Trigonal Ga6N2PAs3 from first principles

The starting structure is that of GaAs (F-43m), with 1/6 of the As replaced by P and 1/3 of the As replaced by N in one ordered arrangement.

Our DFT code relaxed the cell in r2SCAN, with our DFT code's soft PAW datasets, plane waves to 500 eV, Gaussian smearing of 0.1 eV. A copy was also relaxed with PBEsol (our DFT code) and the machine-learned potential MACE-MPA-0.

Computing times, on virtual CPUs of a shared AMD EPYC server
Method | k-points | One run
r2SCAN (our DFT code) | 9×9×2 | 90 s on 1 CPU
r2SCAN (VASP) | 9×9×2 | not given
PBEsol (our DFT code) | 9×9×2 | 67 s on 1 CPU
r2SCAN+SOC (our DFT code) | 9×9×2 | 4.4 min on 2 CPUs
SOGGA11-X (VASP) | 5×5×1 | not given
HSE06 (VASP) | 8×8×2 | not given
MACE-MPA-0 | n/a | under 1 s on 1 CPU
One run is the wall time to compute the 12-atom cell from scratch, at fixed geometry with those k-points, plus any analysis of its bands, orbitals and charges, which differs between methods. HSE06 (VASP) takes its exact exchange from every second k-point along each axis.

The formation energy's elemental references include orthorhombic P. The hardness isn't simulated, but is estimated as 0.151 times the shear modulus, by Teter's empirical rule. In tests on known covalent crystals, that was typically within 20% of the measured hardness, and at times 50% off. It leaves out the hardening of real samples by alloying, dopants and other defects.

The crystal is trigonal (P3m1). Its primitive cell in POSCAR format:
Ga6N2PAs3
1.0
3.7289 0 0
-1.8644 3.2293 0
0 0 18.2844
N P Ga As
2 1 6 3
Direct
0 0 0.1082
0.6667 0.3333 0.9742
0.6667 0.3333 0.4497
0 0 0.003
0.3333 0.6667 0.1362
0.6667 0.3333 0.3214
0 0 0.4956
0.3333 0.6667 0.6816
0.6667 0.3333 0.8682
0.3333 0.6667 0.2696
0 0 0.6288
0.3333 0.6667 0.8136

Property | r2SCAN | PBEsol | MACE-MPA-0
Formation energy (eV/atom) | −0.239 | −0.150 | −0.184
Volume per atom (Å³) | 18.35 | 18.26 | 19.03
Bulk modulus (GPa) | n/a | 87 | 79
Vickers hardness estimate (GPa) | n/a | 6.2 | 4.7

It has no band gap in r2SCAN. It has none in HSE06 either. SOGGA11-X typically makes a semiconductor's gap 1.6 eV too wide. The hybrid SOGGA11-X in the program VASP disagrees on the band gap, giving 1.02 eV.

At 0 K, MACE-MPA-0 finds no imaginary vibration in a supercell of 48 atoms.